RbLi2InBr6 (R-3)

RbLi2InBr6 was derived from RbLi2InCl6 (R-3) by replacing Cl by Br.

Structure relaxed by r2SCAN in our DFT code. Also run on that structure: the hybrid HSE06 (VASP). Relaxed separately: PBEsol (our DFT code) and the machine-learned potential PET-MAD-S 1.6.

Computing times, on virtual CPUs of a shared AMD EPYC server
Method | k-points | One run
r2SCAN (our DFT code) | 5×5×5 | 52 s on 1 CPU
PBEsol (our DFT code) | 5×5×5 | 23 s on 1 CPU
r2SCAN+D3(BJ)-ATM (our DFT code) | 5×5×5 | 39 s on 1 CPU
DD-r2SCANH (our DFT code) | 3×3×3 | 55 s on 2 CPUs
HSE06 (VASP) | 3×3×3 | not given
PET-MAD-S 1.6 | n/a | under 1 s on 1 CPU
One run is the wall time to compute the 10-atom cell from scratch, at fixed geometry with those k-points, plus any analysis of its bands, orbitals and charges, which differs between methods. One run of DD-r2SCANH (our DFT code) leaves out the run for its permittivity.

The formation energy's elemental references include the Br2 molecule.

Trigonal, R-3 (No. 148, hexagonal axes), with a = 6.823 Å, c = 24.649 Å
Li 6c (0, 0, 0.1694)
Br 18f (0.0084, 0.3395, 0.2283)
Rb 3a (0, 0, 0)
In 3b (0, 0, 1/2)

Rb has 6 Br at 3.47 Å; Li has 6 Br at 2.71 to 2.80 Å; In has 6 Br at 2.69 Å.

Property | r2SCAN | HSE06 | PBEsol | PET-MAD-S 1.6
Band gap (eV) | 3.49 | 4.12 | 2.91 | n/a
Formation energy (eV/atom) | −1.629 | n/a | −1.458 | −1.639
Volume per atom (Å³) | 33.12 | n/a | 32.07 | 32.83
Mean static permittivity | 7.0 | n/a | 7.1 | n/a
Bulk modulus (GPa) | n/a | n/a | 13 | 14
Harmonic-mean electron mass (m_e) | 0.762 | n/a | 0.607 | n/a
Harmonic-mean hole mass (m_e) | 1.34 | n/a | 1.20 | n/a
Mean electronic permittivity | 2.83 | n/a | 3.10 | n/a
Shear modulus (GPa) | n/a | n/a | 7 | 7

In r2SCAN the gap is nearly direct; the valence edge is mainly Br p; the conduction edge is mainly In s and Br p. HLE16 in the program VASP disagrees on the harmonic-mean electron mass, giving 1.865 m_e. The hybrid DD-r2SCANH in our DFT code disagrees on the band gap, giving 5.85 eV.

At 0 K, r2SCAN finds no imaginary vibration at the zone centre.